Relaxed structures: Mn5Co

Shear strain was applied to Mn5Co between [0001] and [11-20]. The strain is the decrease of the right angle between them, in hundredths of a radian. Indices refer to the conventional cell of the ordered crystal (P-62m). On the hexagonal axes of the simpler crystal in which Mn and Co aren't told apart, [0001] is of the type <0001> and [11-20] is of the type <10-10>. Only the atoms relaxed in the strained cells.

Mn5Co (P-62m), +1.5% shear strain between [0001] and [11-20], relaxed in r2SCAN (VASP):
{"group": "Cm", "cell": {"a": 4.264, "b": 7.386, "c": 3.921, "beta": 90.86}, "sites": [["Co", "2a", 0.0001, 0, 0], ["Mn", "2a", 0.1681, 0.5, 0.4993], ["Mn", "4b", 0, 0.3333, 0], ["Mn", "4b", 0.1659, 0.1659, 0.5004]]}

Mn5Co (P-62m), +1.5% shear strain between [0001] and [11-20], relaxed in PBEsol (VASP):
{"group": "Cm", "cell": {"a": 4.253, "b": 7.367, "c": 3.904, "beta": 90.86}, "sites": [["Co", "2a", 0.0001, 0, 0], ["Mn", "2a", 0.1682, 0.5, 0.4994], ["Mn", "4b", 0, 0.3333, 0], ["Mn", "4b", 0.1658, 0.1659, 0.5003]]}

Mn5Co (P-62m), +3% shear strain between [0001] and [11-20], relaxed in r2SCAN (VASP):
{"group": "Cm", "cell": {"a": 4.265, "b": 7.386, "c": 3.921, "beta": 91.72}, "sites": [["Co", "2a", 0.0002, 0, 0], ["Mn", "2a", 0.1679, 0.5, 0.4985], ["Mn", "4b", 0.0002, 0.3333, 0], ["Mn", "4b", 0.1658, 0.1659, 0.5008]]}

Mn5Co (P-62m), +3% shear strain between [0001] and [11-20], relaxed in PBEsol (VASP):
{"group": "Cm", "cell": {"a": 4.254, "b": 7.367, "c": 3.904, "beta": 91.72}, "sites": [["Co", "2a", 0.0002, 0, 0], ["Mn", "2a", 0.168, 0.5, 0.4989], ["Mn", "4b", 0.0002, 0.3333, 0], ["Mn", "4b", 0.1657, 0.1659, 0.5006]]}

Mn5Co (P-62m), +4.5% shear strain between [0001] and [11-20], relaxed in r2SCAN (VASP):
{"group": "Cm", "cell": {"a": 4.265, "b": 7.386, "c": 3.922, "beta": 92.58}, "sites": [["Co", "2a", 0.0006, 0, 0.9999], ["Mn", "2a", 0.1674, 0.5, 0.4978], ["Mn", "4b", 0.0005, 0.3332, 0.9999], ["Mn", "4b", 0.1655, 0.1659, 0.5013]]}

Mn5Co (P-62m), +4.5% shear strain between [0001] and [11-20], relaxed in PBEsol (VASP):
{"group": "Cm", "cell": {"a": 4.254, "b": 7.367, "c": 3.905, "beta": 92.58}, "sites": [["Co", "2a", 0.0006, 0, 0.9999], ["Mn", "2a", 0.1675, 0.5, 0.4984], ["Mn", "4b", 0.0005, 0.3333, 0.9999], ["Mn", "4b", 0.1655, 0.1659, 0.501]]}
